Relaxed structures: ScTaC2

In ScTaC2, every Sc atom was replaced by Ti, Er or Hf. Each began in the structure of ScTaC2, and the atoms and the lattice relaxed within its symmetry.

TiTaC2 (R-3m), held on the lattice of ScTaC2, relaxed in PBEsol (VASP):
{"group": "R-3m", "cell": {"a": 3.173, "c": 15.785}, "sites": [["C", "6c", 0, 0, 0.2497], ["Ta", "3a", 0, 0, 0], ["Ti", "3b", 0, 0, 0.5]]}
